Relaxed structures: LaTl3

In LaTl3, one Tl atom in 24 was replaced by Cd or Hg. All runs used one cell of 32 atoms, in which the atoms and the lattice relaxed.

Cd substituting for Tl in LaTl3 (Pm-3m), 1 in 24, relaxed in PBEsol (Quantum ESPRESSO):
{"group": "P4/mmm", "cell": {"a": 9.581, "c": 9.548}, "sites": [["Cd", "1c", 0.5, 0.5, 0], ["La", "4j", 0.2487, 0.2487, 0], ["La", "4k", 0.251, 0.251, 0.5], ["Tl", "1a", 0, 0, 0], ["Tl", "1b", 0, 0, 0.5], ["Tl", "1d", 0.5, 0.5, 0.5], ["Tl", "2e", 0, 0.5, 0.5], ["Tl", "2f", 0, 0.5, 0], ["Tl", "8s", 0, 0.2512, 0.2506], ["Tl", "8t", 0.2539, 0.5, 0.2464]]}

Hg substituting for Tl in LaTl3 (Pm-3m), 1 in 24, relaxed in PBEsol (Quantum ESPRESSO):
{"group": "P4/mmm", "cell": {"a": 9.572, "c": 9.571}, "sites": [["Hg", "1c", 0.5, 0.5, 0], ["La", "4j", 0.2504, 0.2504, 0], ["La", "4k", 0.2506, 0.2506, 0.5], ["Tl", "1a", 0, 0, 0], ["Tl", "1b", 0, 0, 0.5], ["Tl", "1d", 0.5, 0.5, 0.5], ["Tl", "2e", 0, 0.5, 0.5], ["Tl", "2f", 0, 0.5, 0], ["Tl", "8s", 0, 0.251, 0.2502], ["Tl", "8t", 0.2526, 0.5, 0.2483]]}
